Trigonal Hf6TaC7 from first principles

This crystal was built from Hf6ZrC7 (R-3m; itself made from HfC by substitution) by replacing Zr by Ta.

How was it computed?
VASP relaxed the cell in PBE, with PBE PAW potentials (C, Hf_pv, Ta_pv), a 520 eV cutoff, Gaussian smearing of 0.1 eV. A copy was also relaxed with the machine-learned potential SevenNet-0.

Computing times, on virtual CPUs of a shared server
Method | k-points | One run
PBE (VASP) | 10×10×10 | 2.8 min on 12 CPUs
r2SCAN (VASP) | 10×10×10 | 6.4 min on 16 CPUs
SevenNet-0 | n/a | 1.6 s on 1 CPU
One run is the wall time to compute the 14-atom cell from scratch, at fixed geometry with those k-points, plus any analysis of its bands, orbitals and charges, which differs between methods.

The density of states is a broadened average over interpolated bands, and can be 20% or more from the value at the Fermi level itself. The formation energy's elemental references include diamond-cubic C.

Where are the atoms?
The crystal is trigonal (R-3m). Its primitive cell in extended XYZ format, in Å:
14
Lattice="1.6332 2.8288 0 -1.6332 2.8288 0 0 -1.8859 18.6835" pbc="T T T"
C 0 1.886 13.294
C 0 3.772 10.597
C 0 0 8.086
C 0 1.886 5.39
C 0 3.772 2.695
C 0 0 0
C 0 0 15.989
Ta 0 1.886 9.342
Hf 0 3.772 14.662
Hf 0 0 11.98
Hf 0 3.772 6.704
Hf 0 0 4.022
Hf 0 1.886 1.34
Hf 0 1.886 17.343

What does the calculation predict?
Property | PBE | SevenNet-0
Formation energy (eV/atom) | −0.975 | −0.964
Volume per atom (Å³) | 12.33 | 12.36
Bulk modulus (GPa) | n/a | 261
Density of states within 0.4 eV of E_F (states/eV per atom) | 0.19 | n/a

It has no band gap in PBE, and the states at the Fermi level are mainly C p, Hf d and Ta d.

What is known of its stability?
At 0 K, SevenNet-0 finds no imaginary vibration in a supercell of 56 atoms.